Relaxed structures: InAl2PAs2

Films of InAl2PAs2 with (100) faces were cut to different thicknesses. Each has the bulk's composition, and bare surfaces. Indices refer to the conventional cell of the ordered crystal (I-4m2). The in-plane lattice was held at the bulk's, and all atoms relaxed.

The (100) surface of InAl2PAs2 (I-4m2), 4.1 Å film, relaxed in PBEsol:
12
Lattice="4.0584 0 0 0 17.1862 0 0 0 15.0292" pbc="T T F"
As 0 7.186 6.14
As 0 1.824 6.285
P 0 13.171 6.374
In 2.029 8.342 7.22
Al 2.029 2.743 7.293
Al 2.029 13.996 7.282
Al 0 5.403 7.747
Al 0 11.336 7.737
In 0 16.935 7.809
P 2.029 4.577 8.655
As 2.029 10.417 8.745
As 2.029 15.779 8.89

The (100) surface of InAl2PAs2 (I-4m2), 6.1 Å film, relaxed in PBEsol:
18
Lattice="4.0584 0 0 0 17.1862 0 0 0 17.0585" pbc="T T F"
As 0 1.626 6.165
As 0 6.875 6.254
P 0 12.912 6.408
In 2.029 8.335 6.842
Al 2.029 2.775 6.894
Al 2.029 14.012 6.932
In 0 0.367 8.529
P 2.029 4.482 8.529
Al 0 5.833 8.529
As 2.029 10.362 8.529
Al 0 11.801 8.529
As 2.029 15.869 8.529
Al 2.029 14.012 10.126
Al 2.029 2.775 10.164
In 2.029 8.335 10.217
P 0 12.912 10.65
As 0 6.875 10.804
As 0 1.626 10.893

The (100) surface of InAl2PAs2 (I-4m2), 8.1 Å film, relaxed in PBEsol:
24
Lattice="4.0584 0 0 0 17.1862 0 0 0 19.0877" pbc="T T F"
As 0 1.755 6.185
As 0 6.742 6.289
P 0 12.94 6.319
In 2.029 8.16 6.988
Al 2.029 13.967 6.969
Al 2.029 2.792 7.083
Al 0 11.682 8.309
In 0 0.254 8.354
Al 0 5.726 8.528
As 2.029 10.284 8.466
As 2.029 15.802 8.546
P 2.029 4.42 8.767
P 0 13.013 10.32
As 0 7.209 10.542
As 0 1.691 10.622
Al 2.029 14.319 10.56
In 2.029 8.847 10.733
Al 2.029 3.089 10.779
Al 0 11.385 12.004
Al 0 5.374 12.119
In 0 16.753 12.1
P 2.029 4.347 12.769
As 2.029 15.335 12.798
As 2.029 10.348 12.903

The (100) surface of InAl2PAs2 (I-4m2), 10.1 Å film, relaxed in PBEsol:
30
Lattice="4.0584 0 0 0 17.1862 0 0 0 21.117" pbc="T T F"
As 0 1.624 6.148
As 0 6.827 6.259
P 0 12.845 6.443
In 2.029 8.234 6.942
Al 2.029 2.693 6.998
Al 2.029 13.898 7.008
In 0 0.2 8.38
Al 0 5.721 8.463
As 2.029 10.31 8.484
Al 0 11.705 8.512
As 2.029 15.758 8.536
P 2.029 4.419 8.588
As 0 1.688 10.558
Al 2.029 3.087 10.558
As 0 7.046 10.558
In 2.029 8.693 10.558
P 0 12.989 10.558
Al 2.029 14.339 10.558
P 2.029 4.419 12.529
As 2.029 10.31 12.633
Al 0 11.705 12.605
As 2.029 15.758 12.581
In 0 0.2 12.737
Al 0 5.721 12.654
Al 2.029 2.693 14.119
Al 2.029 13.898 14.109
In 2.029 8.234 14.175
P 0 12.845 14.674
As 0 6.827 14.858
As 0 1.624 14.969
